Tetragonal SrMn4O6 from first principles

The starting structure is that of BaNb4O6 (P4/mmm), with Nb replaced by Mn, and Ba replaced by Sr.

Method
VASP relaxed the atoms and the lattice in PBE+U, with PBE PAW potentials (O, Mn_pv, Sr_sv), a 520 eV cutoff, Gaussian smearing of 0.05 eV, U = 3.9 eV on Mn d and 6×6×3 k-points along the computed cell's own vectors. r2SCAN was run once at that geometry, with no U, from the same starting spins. The spins are collinear and spin–orbit coupling is left out, so no moment has an orbital part. An atom's moment is the part within a sphere round it, so the atoms' moments needn't add up to the cell's. In a test, such moments on V to Ni lay typically 0.2 to 0.4 μB from measured ordered moments. In a test, a search of spin orders like the one below ended with antiparallel spins for three in four known antiferromagnets, and with parallel ones for seven in eight ferromagnets.

Computing times, on virtual CPUs of a shared server
Method | k-points | Work | Runs | Total CPU time
PBE+U (VASP) | 6×6×3 | 1 cell of 11 atoms, relaxed | 12 | 83 min
r2SCAN (VASP) | 6×6×3 | 1 cell of 11 atoms, fixed geometry | 1 | 11 min
A total includes any relaxation, mostly from another method's geometry, and further runs for band edges, spin states, other properties or references, whose cells and meshes can differ.

The relaxed crystal lies within 0.1 Å of the higher symmetry P4/mmm. In a test of crystals so near a higher symmetry, about one in twenty had stopped over 1 meV per atom short of its minimum. In a metal, r2SCAN tends to overstate moments. The PBE+U formation energy is against the pure elements, each relaxed by the same method but with no U on Mn. It includes the fitted corrections of Wang et al. (2021) that the Materials Project uses: −0.687 eV for each O and −1.668 eV for each Mn. In a test on known compounds, such values lay typically 0.05 eV per atom from measured enthalpies, and over 0.18 in one case of ten. It doesn't show whether the crystal is stable against other compounds.

Results
Net spin moment of the 11-atom cell: PBE+U gives 0.00 μB, r2SCAN gives 0.00 μB
Formation energy: PBE+U gives −1.972 eV/atom
Volume: PBE+U gives 12.20 Å³ per atom

In PBE+U the state given has antiparallel spins that cancel, and no gap or one of under 0.1 eV. Its spins started with sizes of 5 μB on Mn. The crystal was first relaxed from a start with parallel spins, and two other patterns of signs were then tried at that geometry. The lower lay 65 meV per atom of Mn below the first state, so it was relaxed in its turn and is the one given. The first had parallel spins, with a net moment of 16.00 μB for this cell. An order that wasn't tried may lie lower. The relaxation kept the symmetry of the atoms and their starting spins. Any distortions of under 0.02 Å were then averaged out. The crystal started in the space group P4/mmm and ended in P-4m2. That change may belong to this one state at 0 K, and need not be seen in a sample.

Structure
The crystal is tetragonal (P-4m2). Its 11-atom cell in extended XYZ format, in Å:
11
Lattice="4.0688 0 0 0 4.0688 0 0 0 8.1056" pbc="T T T"
O 2.034 2.034 0
O 2.034 0 2.133
O 0 2.034 2.087
O 2.034 0 6.019
O 0 2.034 5.973
O 0 0 4.053
Mn 2.034 0 4.085
Mn 0 2.034 4.02
Mn 2.034 2.034 1.92
Mn 2.034 2.034 6.185
Sr 0 0 0

Spin moments in μB, in the same order of atoms:
PBE+U: 0.00 −0.09 0.01 −0.01 0.09 0.00 3.92 −3.92 4.03 −4.03 0.00
r2SCAN: 0.00 −0.02 0.02 −0.02 0.02 0.00 3.55 −3.55 3.78 −3.78 0.00